Li2H2SbCl (Pm)

Li2H2SbCl was built from Ag2H2PCl (Pm; itself made from NaOH by substitution) by replacing Ag by Li, then replacing P by Sb.

The geometry is from PBE (VASP, 520 eV cutoff) under symmetry constraints. Values from the machine-learned potential PET-OMat-S follow a separate relaxation.

Computing times, on virtual CPUs of a shared server
Method | k-points | One run
PBE (VASP) | 11×11×6 | 4.4 min on 1 CPU
PET-OMat-S | n/a | under 1 s on 1 CPU
One run is the wall time to compute the 6-atom cell from scratch, at fixed geometry with those k-points, plus any analysis of its bands, orbitals and charges, which differs between methods.

An atom moved by 2.2 Å as the cell relaxed, so its bonds may not be those that it was built with. The cell's proportions changed by 40% as it relaxed. A machine-learned potential finds that this structure, once disturbed, distorts and gains at least 36 meV per atom.

The crystal is monoclinic (Pm). Its primitive cell in extended XYZ format, in Å:
6
Lattice="0 0.4565 4.7609 -4.0332 0 0 0 -5.4313 5.4543" pbc="T T T"
H 0 -2.863 6.544
H -2.017 -4.362 6.402
Sb -2.017 -2.633 6.381
Cl 0 -0.135 3.567
Li 0 -3.767 3.867
Li -2.017 -1.165 3.885

Sb has 3 H at 1.73 to 2.04 Å.

Property | PBE | PET-OMat-S
Band gap (eV) | 0.40 | n/a
Formation energy (eV/atom) | −0.544 | −0.586
Volume per atom (Å³) | 19.06 | 19.10
Harmonic-mean electron mass (m_e) | 0.088 | n/a
Harmonic-mean hole mass (m_e) | 0.47 | n/a

In PBE the gap is indirect; the valence edge is mainly Sb p; the conduction edge is mainly Sb p.

At 0 K, PET-OMat-S finds it unstable, with imaginary vibration at the zone centre (down to 1212i cm⁻¹).